Computed properties of Mg2ScC2 (P-3m1)

This crystal was derived from Mg2ScN2 (P-3m1) by replacing N by C.

Method
Our DFT code relaxed the cell in r2SCAN+D3(BJ), with our DFT code's soft PAW datasets, plane waves to 500 eV, Gaussian smearing of 0.1 eV. A copy was also relaxed with the hybrid HSE06+D3(BJ) (our DFT code) and rVV10 (our DFT code).

Computing times, on virtual CPUs of a shared Intel Xeon server
Method | k-points | One run
r2SCAN+D3(BJ) (our DFT code) | 13×13×5 | 66 s on 1 CPU
rVV10 (our DFT code) | 13×13×5 | 67 s on 1 CPU
r2SCAN (VASP) | 13×13×5 | not given
OFR2 (VASP) | 13×13×5 | not given
HSE06+D3(BJ) (our DFT code) | 11×11×4 | 1.8 min on 2 CPUs
RPA@r2SCAN (VASP) | n/a | not given
One run is the wall time to compute the 5-atom cell from scratch, at fixed geometry with those k-points, plus any analysis of its bands, orbitals and charges, which differs between methods. The RPA's time for a cell covers about twenty starts of its program, on the primitive cell and several k-meshes, which count as one run.

The cell's proportions changed by 45% as it relaxed. The formation energy's elemental references include diamond-cubic C. HSE06+D3(BJ) (our DFT code): In tests on layered crystals, this functional made a layer's own lattice about 1% too small, and put the layers about 3% too close. HSE06+D3(BJ) tends to make a metal's bands too wide and its moments too large, so a GGA is often nearer to measurement. The density of states is a broadened average over interpolated bands, and can be 20% or more from the value at the Fermi level itself.

Structure
The crystal is trigonal (P-3m1). Its primitive cell in extended XYZ format, in Å:
5
Lattice="3.5638 0 0 -1.7819 3.0864 0 0 0 5.8946" pbc="T T T"
C 0 2.058 4.572
C 1.782 1.029 1.323
Mg 0 2.058 2.052
Mg 1.782 1.029 3.843
Sc 0 0 0

Stability
At 0 K, rVV10 finds no imaginary vibration at the zone centre. The RPA's numerical error is about 5 meV per atom in a crystal with a clear gap and 15 in one without, or at times three times that, so it doesn't resolve smaller differences. In RPA@r2SCAN (VASP), at the r2SCAN+D3(BJ) geometry, this crystal's formation energy from the elements is 0.009 eV/atom.

Properties
Property | Method and value
Formation energy (eV/atom) | r2SCAN+D3(BJ) gives −0.032, HSE06+D3(BJ) gives 0.053, rVV10 gives 0.038
Volume per atom (Å³) | r2SCAN+D3(BJ) gives 12.97, HSE06+D3(BJ) gives 12.58, rVV10 gives 13.43
Bulk modulus (GPa) | r2SCAN+D3(BJ) gives 117, rVV10 gives 103
Density of states at E_F (states/eV per atom) | r2SCAN+D3(BJ) gives 0.43, HSE06+D3(BJ) gives 0.32, rVV10 gives 0.47
Shear modulus (GPa) | r2SCAN+D3(BJ) gives 69, rVV10 gives 59
Highest phonon at Γ (cm⁻¹) | HSE06+D3(BJ) gives 542, rVV10 gives 490

It has no band gap in r2SCAN+D3(BJ), and the states at the Fermi level are mainly C p. It has none in HSE06+D3(BJ) either.